Relaxed structures: MoAs

Films of MoAs were cut with (001), (010), (100) or (110) faces. Each has the bulk's composition, and bare surfaces. The in-plane lattice was held at the bulk's, and all atoms relaxed.

The (001) surface of MoAs (Pnma), 9.7 Å film, relaxed in PBE (VASP):
12
Lattice="6.0511 0 0 0 3.3812 0 0 0 21.7946" pbc="T T F"
Mo 0.14 0.845 6.86
As 1.945 2.536 7.16
As 4.091 0.845 8.079
Mo 5.975 2.536 8.82
Mo 2.942 2.536 9.716
As 1.161 0.845 10.472
As 4.89 2.536 11.323
Mo 3.109 0.845 12.079
Mo 0.076 0.845 12.974
As 1.96 2.536 13.716
As 4.106 0.845 14.634
Mo 5.911 2.536 14.934

The (010) surface of MoAs (Pnma), 10.1 Å film, relaxed in PBE (VASP):
24
Lattice="6.4333 0 0 0 6.0511 0 0 0 21.453" pbc="T T F"
As 2.856 1.139 6.343
As 0.361 4.165 6.343
Mo 5.214 0.007 6.821
Mo 4.435 3.033 6.821
Mo 2.083 2.903 8.087
Mo 1.134 5.928 8.087
As 6.094 1.913 8.193
As 3.556 4.939 8.193
Mo 5.229 0.058 9.802
Mo 4.421 3.084 9.802
As 2.729 1.173 9.869
As 0.487 4.198 9.869
As 5.946 1.853 11.584
As 3.704 4.878 11.584
Mo 2.013 2.967 11.651
Mo 1.204 5.993 11.651
As 2.877 1.112 13.26
As 0.339 4.138 13.26
Mo 5.299 0.123 13.366
Mo 4.35 3.148 13.366
Mo 1.998 3.018 14.632
Mo 1.219 6.044 14.632
As 6.073 1.886 15.11
As 3.577 4.912 15.11

The (110) surface of MoAs (Pnma), 8.9 Å film, relaxed in PBE (VASP):
24
Lattice="6.9317 0 0 0 6.4333 0 0 0 21.4896" pbc="T T F"
As 2.438 3.474 6.465
Mo 1.216 1.364 7.269
Mo 4.756 4.081 7.298
As 3.592 0.601 7.459
As 6.647 5.779 7.567
Mo 5.563 2.098 8.389
Mo 2.042 5.259 8.543
As 1.027 2.842 9.174
As 3.851 3.648 9.528
Mo 2.925 1.145 9.917
Mo 6.243 4.48 9.95
As 5.329 0.481 10.539
As 1.268 5.952 10.951
Mo 0.355 1.954 11.54
Mo 3.673 5.288 11.572
As 2.746 2.785 11.962
As 5.571 3.591 12.315
Mo 4.555 1.175 12.947
Mo 1.035 4.335 13.1
As 6.882 0.654 13.922
As 3.005 5.833 14.03
Mo 1.842 2.352 14.192
Mo 5.382 5.069 14.22
As 4.16 2.959 15.024
